Relaxed structures: Nb3Pt

In Nb3Pt, one Pt atom in 8 was replaced by Ni or Cu. All runs used one cell of 32 atoms, in which the atoms and the lattice relaxed.

Nb3Pt (Pm-3n), relaxed in HSEsol:
{"group": "Pm-3n", "cell": {"a": 5.119}, "sites": [["Nb", "6d", 0, 0.25, 0.5], ["Pt", "2a", 0, 0, 0]]}

Ni substituting for Pt in Nb3Pt (Pm-3n), 1 in 8, relaxed in r2SCAN:
{"group": "Im-3", "cell": {"a": 10.32}, "sites": [["Nb", "24g", 0, 0.1248, 0.2456], ["Nb", "24g", 0, 0.3752, 0.2515], ["Ni", "2a", 0, 0, 0], ["Pt", "6b", 0, 0, 0.5], ["Pt", "8c", 0.25, 0.25, 0.25]]}

Ni substituting for Pt in Nb3Pt (Pm-3n), 1 in 8, relaxed in PBEsol:
{"group": "Im-3", "cell": {"a": 10.242}, "sites": [["Nb", "24g", 0, 0.1247, 0.2461], ["Nb", "24g", 0, 0.375, 0.2512], ["Ni", "2a", 0, 0, 0], ["Pt", "6b", 0, 0, 0.5], ["Pt", "8c", 0.25, 0.25, 0.25]]}

Ni substituting for Pt in Nb3Pt (Pm-3n), 1 in 8, relaxed in r2SCAN+rVV10:
{"group": "Im-3", "cell": {"a": 10.291}, "sites": [["Nb", "24g", 0, 0.1248, 0.2456], ["Nb", "24g", 0, 0.3752, 0.2515], ["Ni", "2a", 0, 0, 0], ["Pt", "6b", 0, 0, 0.5], ["Pt", "8c", 0.25, 0.25, 0.25]]}

Ni substituting for Pt in Nb3Pt (Pm-3n), 1 in 8, relaxed in HSE06:
{"group": "Im-3", "cell": {"a": 10.283}, "sites": [["Nb", "24g", 0, 0.125, 0.2454], ["Nb", "24g", 0, 0.3754, 0.2515], ["Ni", "2a", 0, 0, 0], ["Pt", "6b", 0, 0, 0.5], ["Pt", "8c", 0.25, 0.25, 0.25]]}

Ni substituting for Pt in Nb3Pt (Pm-3n), 1 in 8, relaxed in HSEsol:
{"group": "Im-3", "cell": {"a": 10.215}, "sites": [["Nb", "24g", 0, 0.125, 0.2453], ["Nb", "24g", 0, 0.3753, 0.2517], ["Ni", "2a", 0, 0, 0], ["Pt", "6b", 0, 0, 0.5], ["Pt", "8c", 0.25, 0.25, 0.25]]}

Cu substituting for Pt in Nb3Pt (Pm-3n), 1 in 8, relaxed in r2SCAN:
{"group": "Im-3", "cell": {"a": 10.327}, "sites": [["Cu", "2a", 0, 0, 0], ["Nb", "24g", 0, 0.1259, 0.2455], ["Nb", "24g", 0, 0.3754, 0.2522], ["Pt", "6b", 0, 0, 0.5], ["Pt", "8c", 0.25, 0.25, 0.25]]}

Cu substituting for Pt in Nb3Pt (Pm-3n), 1 in 8, relaxed in PBEsol:
{"group": "Im-3", "cell": {"a": 10.25}, "sites": [["Cu", "2a", 0, 0, 0], ["Nb", "24g", 0, 0.1257, 0.2462], ["Nb", "24g", 0, 0.3752, 0.2519], ["Pt", "6b", 0, 0, 0.5], ["Pt", "8c", 0.25, 0.25, 0.25]]}

Cu substituting for Pt in Nb3Pt (Pm-3n), 1 in 8, relaxed in r2SCAN+rVV10:
{"group": "Im-3", "cell": {"a": 10.299}, "sites": [["Cu", "2a", 0, 0, 0], ["Nb", "24g", 0, 0.1258, 0.2456], ["Nb", "24g", 0, 0.3754, 0.2521], ["Pt", "6b", 0, 0, 0.5], ["Pt", "8c", 0.25, 0.25, 0.25]]}

Cu substituting for Pt in Nb3Pt (Pm-3n), 1 in 8, relaxed in HSE06:
{"group": "Im-3", "cell": {"a": 10.291}, "sites": [["Cu", "2a", 0, 0, 0], ["Nb", "24g", 0, 0.1263, 0.2446], ["Nb", "24g", 0, 0.3759, 0.2524], ["Pt", "6b", 0, 0, 0.5], ["Pt", "8c", 0.25, 0.25, 0.25]]}

Cu substituting for Pt in Nb3Pt (Pm-3n), 1 in 8, relaxed in HSEsol:
{"group": "Im-3", "cell": {"a": 10.223}, "sites": [["Cu", "2a", 0, 0, 0], ["Nb", "24g", 0, 0.1263, 0.2446], ["Nb", "24g", 0, 0.3757, 0.2525], ["Pt", "6b", 0, 0, 0.5], ["Pt", "8c", 0.25, 0.25, 0.25]]}
